Relaxed structures: SbOBr

In SbOBr, every Sb atom was replaced by Y or Bi. Each began in the structure of SbOBr, and the atoms and the lattice relaxed within its symmetry.

SbOBr (P4/nmm), unstable to distortion according to a learned potential, relaxed in HSE06+D3 (VASP):
{"group": "P4/nmm", "origin": 2, "cell": {"a": 3.775, "c": 8.523}, "sites": [["Br", "2c", 0.25, 0.25, 0.3246], ["O", "2a", 0.25, 0.75, 0], ["Sb", "2c", 0.25, 0.25, 0.8583]]}

SbOBr (P4/nmm), unstable to distortion according to a learned potential, relaxed in vdW-DF2 (VASP):
{"group": "P4/nmm", "origin": 2, "cell": {"a": 3.935, "c": 8.715}, "sites": [["Br", "2c", 0.25, 0.25, 0.3343], ["O", "2a", 0.25, 0.75, 0], ["Sb", "2c", 0.25, 0.25, 0.8572]]}

SbOBr (P4/nmm), unstable to distortion according to a learned potential, relaxed in r2SCAN+rVV10 (VASP):
{"group": "P4/nmm", "origin": 2, "cell": {"a": 3.799, "c": 8.213}, "sites": [["Br", "2c", 0.25, 0.25, 0.336], ["O", "2a", 0.25, 0.75, 0], ["Sb", "2c", 0.25, 0.25, 0.853]]}

SbOBr (P4/nmm), unstable to distortion according to a learned potential, relaxed in optB88-vdW (SIESTA):
{"group": "P4/nmm", "origin": 2, "cell": {"a": 3.893, "c": 8.211}, "sites": [["Br", "2c", 0.25, 0.25, 0.3424], ["O", "2a", 0.25, 0.75, 0], ["Sb", "2c", 0.25, 0.25, 0.8479]]}

YOBr (P4/nmm), relaxed in HSE06+D3 (VASP):
{"group": "P4/nmm", "origin": 2, "cell": {"a": 3.818, "c": 8.54}, "sites": [["Br", "2c", 0.25, 0.25, 0.3246], ["O", "2a", 0.25, 0.75, 0], ["Y", "2c", 0.25, 0.25, 0.8688]]}

YOBr (P4/nmm), relaxed in rev-vdW-DF2 (VASP):
{"group": "P4/nmm", "origin": 2, "cell": {"a": 3.835, "c": 8.24}, "sites": [["Br", "2c", 0.25, 0.25, 0.3355], ["O", "2a", 0.25, 0.75, 0], ["Y", "2c", 0.25, 0.25, 0.8627]]}

YOBr (P4/nmm), relaxed in r2SCAN+D3(BJ) (VASP):
{"group": "P4/nmm", "origin": 2, "cell": {"a": 3.833, "c": 8.223}, "sites": [["Br", "2c", 0.25, 0.25, 0.335], ["O", "2a", 0.25, 0.75, 0], ["Y", "2c", 0.25, 0.25, 0.8629]]}

YOBr (P4/nmm), relaxed in vdW-DF2 (VASP):
{"group": "P4/nmm", "origin": 2, "cell": {"a": 3.923, "c": 8.666}, "sites": [["Br", "2c", 0.25, 0.25, 0.3299], ["O", "2a", 0.25, 0.75, 0], ["Y", "2c", 0.25, 0.25, 0.8675]]}

YOBr (P4/nmm), relaxed in r2SCAN+rVV10 (VASP):
{"group": "P4/nmm", "origin": 2, "cell": {"a": 3.835, "c": 8.215}, "sites": [["Br", "2c", 0.25, 0.25, 0.3354], ["O", "2a", 0.25, 0.75, 0], ["Y", "2c", 0.25, 0.25, 0.8628]]}

YOBr (P4/nmm), relaxed in optB88-vdW (SIESTA):
{"group": "P4/nmm", "origin": 2, "cell": {"a": 3.855, "c": 8.21}, "sites": [["Br", "2c", 0.25, 0.25, 0.338], ["O", "2a", 0.25, 0.75, 0], ["Y", "2c", 0.25, 0.25, 0.8614]]}

BiOBr (P4/nmm), relaxed in HSE06+D3 (VASP):
{"group": "P4/nmm", "origin": 2, "cell": {"a": 3.897, "c": 8.498}, "sites": [["Bi", "2c", 0.25, 0.25, 0.8534], ["Br", "2c", 0.25, 0.25, 0.3317], ["O", "2a", 0.25, 0.75, 0]]}

BiOBr (P4/nmm), relaxed in vdW-DF2 (VASP):
{"group": "P4/nmm", "origin": 2, "cell": {"a": 4.049, "c": 8.677}, "sites": [["Bi", "2c", 0.25, 0.25, 0.8517], ["Br", "2c", 0.25, 0.25, 0.3392], ["O", "2a", 0.25, 0.75, 0]]}

BiOBr (P4/nmm), relaxed in r2SCAN+rVV10 (VASP):
{"group": "P4/nmm", "origin": 2, "cell": {"a": 3.926, "c": 8.148}, "sites": [["Bi", "2c", 0.25, 0.25, 0.8467], ["Br", "2c", 0.25, 0.25, 0.3431], ["O", "2a", 0.25, 0.75, 0]]}

BiOBr (P4/nmm), relaxed in optB88-vdW (SIESTA):
{"group": "P4/nmm", "origin": 2, "cell": {"a": 4.008, "c": 8.112}, "sites": [["Bi", "2c", 0.25, 0.25, 0.8421], ["Br", "2c", 0.25, 0.25, 0.3488], ["O", "2a", 0.25, 0.75, 0]]}

YOBr (P4/nmm), held on the lattice of SbOBr, relaxed in HSE06+D3 (VASP):
{"group": "P4/nmm", "origin": 2, "cell": {"a": 3.776, "c": 8.524}, "sites": [["Br", "2c", 0.25, 0.25, 0.3274], ["O", "2a", 0.25, 0.75, 0], ["Y", "2c", 0.25, 0.25, 0.8667]]}

YOBr (P4/nmm), held on the lattice of SbOBr, relaxed in rev-vdW-DF2 (VASP):
{"group": "P4/nmm", "origin": 2, "cell": {"a": 3.825, "c": 8.215}, "sites": [["Br", "2c", 0.25, 0.25, 0.3367], ["O", "2a", 0.25, 0.75, 0], ["Y", "2c", 0.25, 0.25, 0.8618]]}

YOBr (P4/nmm), held on the lattice of SbOBr, relaxed in r2SCAN+D3(BJ) (VASP):
{"group": "P4/nmm", "origin": 2, "cell": {"a": 3.794, "c": 8.225}, "sites": [["Br", "2c", 0.25, 0.25, 0.3368], ["O", "2a", 0.25, 0.75, 0], ["Y", "2c", 0.25, 0.25, 0.8612]]}

YOBr (P4/nmm), held on the lattice of SbOBr, relaxed in vdW-DF2 (VASP):
{"group": "P4/nmm", "origin": 2, "cell": {"a": 3.935, "c": 8.714}, "sites": [["Br", "2c", 0.25, 0.25, 0.328], ["O", "2a", 0.25, 0.75, 0], ["Y", "2c", 0.25, 0.25, 0.8687]]}

YOBr (P4/nmm), held on the lattice of SbOBr, relaxed in r2SCAN+rVV10 (VASP):
{"group": "P4/nmm", "origin": 2, "cell": {"a": 3.799, "c": 8.214}, "sites": [["Br", "2c", 0.25, 0.25, 0.3372], ["O", "2a", 0.25, 0.75, 0], ["Y", "2c", 0.25, 0.25, 0.8612]]}

YOBr (P4/nmm), held on the lattice of SbOBr, relaxed in optB88-vdW (SIESTA):
{"group": "P4/nmm", "origin": 2, "cell": {"a": 3.893, "c": 8.211}, "sites": [["Br", "2c", 0.25, 0.25, 0.3362], ["O", "2a", 0.25, 0.75, 0], ["Y", "2c", 0.25, 0.25, 0.8631]]}
